Relaxed structures: Cs2SiP2

In Cs2SiP2, a fraction x of the P atoms was replaced by As. Every composition used one cell of 10 atoms with 4 of these sites, and the atoms and the lattice relaxed.

Cs2SiP2 (Ibam), relaxed in PBEsol (GPAW):
{"group": "Ibam", "cell": {"a": 7.4, "b": 14.094, "c": 6.159}, "sites": [["Cs", "8j", 0.1671, 0.1472, 0.5], ["P", "8j", 0.1532, 0.4113, 0.5], ["Si", "4b", 0, 0.5, 0.25]]}
